Relaxed structures: CaRhP

Films of CaRhP with (001) faces were cut to different thicknesses. Each has the bulk's composition, and bare surfaces. Indices refer to the conventional cell of the ordered crystal (P213). The in-plane lattice was held at the bulk's, and all atoms relaxed.

CaRhP (P213), relaxed in PBEsol:
{"group": "P2_13", "cell": {"a": 6.128}, "sites": [["Ca", "4a", 0.1097, 0.1097, 0.1097], ["P", "4a", 0.174, 0.326, 0.674], ["Rh", "4a", 0.0857, 0.5857, 0.9143]]}

The (001) surface of CaRhP (P213), 6.1 Å film, relaxed in r2SCAN:
12
Lattice="6.1672 0 0 0 6.1672 0 0 0 18.1967" pbc="T T F"
P 2.252 4.795 6.597
Ca 0.457 2.638 6.868
Rh 3.795 3.516 7.542
Ca 3.807 0.607 8.194
Rh 0.838 5.627 8.156
P 5.313 4.403 8.82
P 0.854 1.32 9.377
Rh 5.329 2.543 10.04
Ca 2.36 3.69 10.003
Rh 2.372 0.432 10.655
Ca 5.711 5.721 11.328
P 3.915 1.712 11.6

The (001) surface of CaRhP (P213), 6.1 Å film, relaxed in PBEsol:
12
Lattice="6.1281 0 0 0 6.1281 0 0 0 18.1967" pbc="T T F"
P 2.244 4.755 6.611
Ca 0.442 2.627 6.9
Rh 3.757 3.471 7.574
Ca 3.791 0.599 8.187
Rh 0.849 5.602 8.16
P 5.279 4.394 8.819
P 0.849 1.33 9.377
Rh 5.279 2.538 10.037
Ca 2.337 3.663 10.01
Rh 2.371 0.407 10.623
Ca 5.686 5.691 11.296
P 3.884 1.691 11.585

The (001) surface of CaRhP (P213), 9.2 Å film, relaxed in r2SCAN:
18
Lattice="6.1672 0 0 0 6.1672 0 0 0 21.2608" pbc="T T F"
P 1.96 5.181 6.542
Ca 0.722 2.558 6.918
Rh 3.583 3.83 7.16
Rh 0.454 5.799 8.045
Ca 3.715 0.752 8.203
P 5.143 4.227 8.65
P 1.169 1.079 9.59
Ca 2.42 3.788 9.916
Rh 5.634 2.491 9.973
Rh 2.55 0.592 11.288
Ca 5.504 5.463 11.344
P 4.252 2.004 11.671
P 2.06 5.024 12.611
Ca 0.632 2.332 13.058
Rh 3.537 3.452 13.216
Rh 0.5 5.421 14.101
Ca 3.805 0.526 14.343
P 5.043 4.07 14.719

The (001) surface of CaRhP (P213), 9.2 Å film, relaxed in PBEsol:
18
Lattice="6.1281 0 0 0 6.1281 0 0 0 21.2608" pbc="T T F"
P 2.033 4.941 6.685
Ca 0.574 2.528 6.927
Rh 3.629 3.598 7.389
Rh 0.554 5.833 8.096
Ca 3.638 0.674 8.249
P 5.177 4.342 8.714
P 1.183 1.12 9.693
Rh 5.483 2.397 9.762
Ca 2.372 3.747 9.912
Ca 5.436 5.446 11.349
Rh 2.419 0.667 11.498
P 4.247 1.944 11.568
P 2.113 4.85 12.547
Ca 0.574 2.391 13.012
Rh 3.618 3.359 13.164
Rh 0.565 5.594 13.872
Ca 3.638 0.537 14.334
P 5.097 4.251 14.576

The (001) surface of CaRhP (P213), 12.3 Å film, relaxed in r2SCAN:
24
Lattice="6.1672 0 0 0 6.1672 0 0 0 24.3248" pbc="T T F"
P 1.974 5.095 6.531
Ca 0.706 2.498 6.918
Rh 3.594 3.746 7.172
Rh 0.463 5.728 8.026
Ca 3.719 0.675 8.156
P 5.154 4.167 8.658
P 1.142 1.034 9.574
Ca 2.4 3.738 9.909
Rh 5.598 2.429 10.002
Rh 2.587 0.484 11.185
Ca 5.501 5.438 11.32
P 4.185 1.972 11.698
P 1.982 5.056 12.627
Ca 0.666 2.354 13.004
Rh 3.58 3.568 13.14
Rh 0.569 5.512 14.323
Ca 3.767 0.654 14.416
P 5.025 4.117 14.751
P 1.013 1.084 15.667
Ca 2.448 3.759 16.168
Rh 5.704 2.645 16.299
Rh 2.574 0.662 17.153
Ca 5.461 5.582 17.407
P 4.194 2.012 17.794

The (001) surface of CaRhP (P213), 12.3 Å film, relaxed in PBEsol:
24
Lattice="6.1281 0 0 0 6.1281 0 0 0 24.3248" pbc="T T F"
P 1.991 5.02 6.577
Ca 0.667 2.49 6.965
Rh 3.581 3.664 7.252
Rh 0.487 5.719 8.046
Ca 3.688 0.655 8.188
P 5.137 4.19 8.697
P 1.15 1.051 9.595
Ca 2.388 3.715 9.931
Rh 5.543 2.41 9.983
Rh 2.575 0.484 11.2
Ca 5.473 5.414 11.33
P 4.173 1.958 11.701
P 1.955 5.022 12.624
Ca 0.655 2.35 12.995
Rh 3.553 3.548 13.125
Rh 0.585 5.474 14.342
Ca 3.74 0.651 14.393
P 4.978 4.115 14.73
P 0.991 1.126 15.628
Ca 2.44 3.719 16.137
Rh 5.641 2.655 16.279
Rh 2.547 0.6 17.073
Ca 5.461 5.554 17.36
P 4.137 1.956 17.748
